Relaxed structures: CuInSSe

In CuInSSe, one Cu atom in 8 was replaced by Zn or Pb. All runs used one cell of 32 atoms, in which the atoms and the lattice relaxed.

CuInSSe (I212121), relaxed in HSE06:
{"group": "I2_12_12_1", "cell": {"a": 5.683, "b": 5.689, "c": 11.458}, "sites": [["Cu", "4c", 0, 0.25, 0.1108], ["In", "4c", 0, 0.25, 0.6227], ["S", "4b", 0.25, 0.0147, 0], ["Se", "4a", 0.22, 0.5, 0.25]]}

Zn substituting for Cu in CuInSSe (I212121), 1 in 8, relaxed in r2SCAN:
32
Lattice="5.6983 -5.7022 0 5.6824 5.6863 0 -5.6903 0.0079 11.4676" pbc="T T T"
In 2.843 1.42 1.428
Zn 5.692 -1.431 1.523
In 8.533 1.412 1.559
Cu 5.684 4.263 1.6
S 6.99 -2.855 2.89
S -1.264 -0.017 2.883
S 4.395 -0.008 2.89
S 6.95 2.856 2.883
Cu -0.012 1.42 4.155
Cu 5.698 1.419 4.155
In 2.826 -1.456 4.313
In 2.86 4.295 4.313
Se 4.278 -3.062 5.747
Se 1.428 0.21 5.732
Se 7.106 0.199 5.747
Se 4.258 2.629 5.732
In 0.002 -1.424 7.193
In 5.692 -1.431 7.216
Cu 2.851 -4.275 7.336
Cu 2.843 1.42 7.335
S 1.569 -2.842 8.587
S -1.565 -0.005 8.587
S 4.121 -0.002 8.599
S 1.565 2.841 8.599
Cu 2.871 -1.458 9.857
Cu -2.867 -1.389 9.857
In 0.038 -4.295 9.956
In -0.034 1.448 9.956
Se -1.449 -2.687 11.433
Se 1.453 -0.16 11.433
Se -4.282 -0.208 11.461
Se -1.412 3.063 11.461

Zn substituting for Cu in CuInSSe (I212121), 1 in 8, relaxed in PBEsol:
32
Lattice="5.657 -5.659 0 5.6457 5.6477 0 -5.6514 0.0057 11.3797" pbc="T T T"
In 2.824 1.411 1.405
Zn 5.653 -1.419 1.514
In 8.476 1.405 1.548
Cu 5.647 4.234 1.589
S 6.929 -2.845 2.873
S -1.232 -0.014 2.862
S 4.376 0.007 2.873
S 6.88 2.835 2.862
Cu -0.01 1.41 4.126
Cu 5.658 1.411 4.126
In 2.805 -1.444 4.28
In 2.844 4.265 4.28
Se 4.248 -3.064 5.703
Se 1.418 0.235 5.691
Se 7.057 0.226 5.703
Se 4.23 2.586 5.691
In 0.001 -1.413 7.138
In 5.653 -1.419 7.16
Cu 2.83 -4.243 7.276
Cu 2.824 1.411 7.277
S 1.582 -2.821 8.521
S -1.579 -0.006 8.521
S 4.07 0 8.533
S 1.579 2.821 8.533
Cu -2.848 -1.381 9.782
Cu 2.851 -1.445 9.782
In 0.036 -4.264 9.878
In -0.033 1.437 9.878
Se -1.451 -2.65 11.338
Se 1.454 -0.177 11.338
Se -4.255 -0.236 11.375
Se -1.399 3.069 11.375

Zn substituting for Cu in CuInSSe (I212121), 1 in 8, relaxed in HSE06:
32
Lattice="5.7235 -5.7161 0 5.7095 5.7022 0 -5.7165 0.007 11.5463" pbc="T T T"
In 2.857 1.424 1.437
Zn 5.718 -1.434 1.538
In 8.573 1.417 1.556
Cu 5.711 4.275 1.605
S 7.058 -2.851 2.901
S -1.319 -0.015 2.901
S 4.379 -0.018 2.901
S 7.032 2.863 2.901
Cu -0.014 1.424 4.19
Cu 5.727 1.424 4.19
In 2.841 -1.459 4.347
In 2.872 4.307 4.347
Se 4.298 -3.038 5.787
Se 1.434 0.181 5.771
Se 7.139 0.17 5.787
Se 4.279 2.667 5.771
In 0.002 -1.427 7.235
In 5.718 -1.434 7.261
Cu 2.864 -4.285 7.377
Cu 2.857 1.424 7.379
S 1.527 -2.85 8.646
S -1.524 -0.005 8.646
S 4.186 -0.002 8.66
S 1.527 2.85 8.66
Cu 2.88 -1.464 9.93
Cu -2.877 -1.391 9.93
In 0.036 -4.305 10.031
In -0.033 1.45 10.031
Se -1.446 -2.716 11.52
Se -4.3 -0.175 11.539
Se 1.449 -0.138 11.52
Se -1.42 3.037 11.539

Pb substituting for Cu in CuInSSe (I212121), 1 in 8, relaxed in r2SCAN:
32
Lattice="5.8129 -5.7976 0 5.7212 5.7058 0 -5.7671 0.0459 11.5906" pbc="T T T"
Se 1.435 -0.223 -0.001
Se 4.309 3.053 -0.001
In 2.872 1.415 1.463
Pb 5.779 -1.484 1.589
In 8.639 1.369 1.58
Cu 5.733 4.268 1.612
S -1.239 -0.055 2.911
S 6.983 2.885 2.911
S 4.211 0.206 3.207
S 1.533 2.624 3.207
Cu -0.047 1.327 4.286
Cu 5.792 1.503 4.286
In 2.715 -1.448 4.437
In 3.029 4.278 4.437
Se 4.304 -3.096 5.722
Se 7.253 0.129 5.722
Se 1.378 0.188 5.95
Se 4.367 2.642 5.95
In 5.779 -1.484 7.145
Cu 2.918 -4.337 7.353
In 0.011 -1.438 7.441
Cu 2.872 1.415 7.465
S 4.239 -0.093 8.59
S 1.505 2.923 8.59
S 1.642 -2.94 8.67
S -1.619 0.064 8.67
Cu 3.009 -1.55 9.876
Cu -2.986 -1.326 9.876
In 0.086 -4.421 10.002
In -0.063 1.545 10.002
Se -1.601 -2.855 11.252
Se 1.624 -0.021 11.252

Pb substituting for Cu in CuInSSe (I212121), 1 in 8, relaxed in PBEsol:
32
Lattice="5.7582 -5.7398 0 5.6801 5.6617 0 -5.7192 0.039 11.5231" pbc="T T T"
In 2.85 1.406 1.436
Pb 5.729 -1.464 1.593
In 8.569 1.367 1.572
Cu 5.69 4.237 1.592
S -1.214 -0.054 2.888
S 6.914 2.865 2.888
S 4.193 0.225 3.202
S 1.507 2.586 3.202
Cu -0.056 1.314 4.264
Cu 5.756 1.498 4.264
In 2.701 -1.434 4.41
In 2.998 4.246 4.41
Se 4.262 -3.098 5.7
Se 7.196 0.17 5.7
Se 1.363 0.21 5.907
Se 4.337 2.601 5.907
In 5.729 -1.464 7.102
Cu 2.889 -4.295 7.321
In 0.01 -1.425 7.394
Cu 2.85 1.406 7.405
S 4.175 -0.08 8.532
S 1.525 2.891 8.532
S 1.646 -2.91 8.627
S -1.627 0.06 8.627
Cu 2.992 -1.533 9.816
Cu -2.973 -1.317 9.816
In 0.072 -4.38 9.947
In -0.053 1.53 9.947
Se -1.612 -2.81 11.191
Se 1.632 -0.04 11.191
Se -4.306 -0.215 11.515
Se -1.432 3.105 11.515

Pb substituting for Cu in CuInSSe (I212121), 1 in 8, relaxed in HSE06:
32
Lattice="5.8515 -5.8329 0 5.7494 5.7307 0 -5.8004 0.0511 11.6297" pbc="T T T"
Se 1.45 -0.174 0
Se 4.325 3.013 0
In 2.887 1.42 1.472
Pb 5.813 -1.497 1.582
In 8.688 1.369 1.594
Cu 5.762 4.285 1.615
S -1.292 -0.06 2.933
S 7.067 2.9 2.933
S 4.21 0.184 3.181
S 1.565 2.656 3.181
Cu -0.047 1.34 4.303
Cu 5.822 1.5 4.303
In 2.736 -1.448 4.453
In 3.039 4.287 4.453
Se 4.337 -3.067 5.737
Se 7.29 0.074 5.737
Se 1.394 0.167 5.966
Se 4.38 2.672 5.966
In 5.813 -1.497 7.186
Cu 2.938 -4.362 7.352
In 0.013 -1.445 7.439
Cu 2.887 1.42 7.499
S 4.311 -0.101 8.64
S 1.463 2.941 8.64
S 1.607 -2.95 8.684
S -1.582 0.059 8.684
Cu 3.007 -1.562 9.927
Cu -2.982 -1.329 9.927
In 0.095 -4.426 10.037
In -0.07 1.536 10.037
Se -1.589 -2.89 11.307
Se 1.615 0 11.307
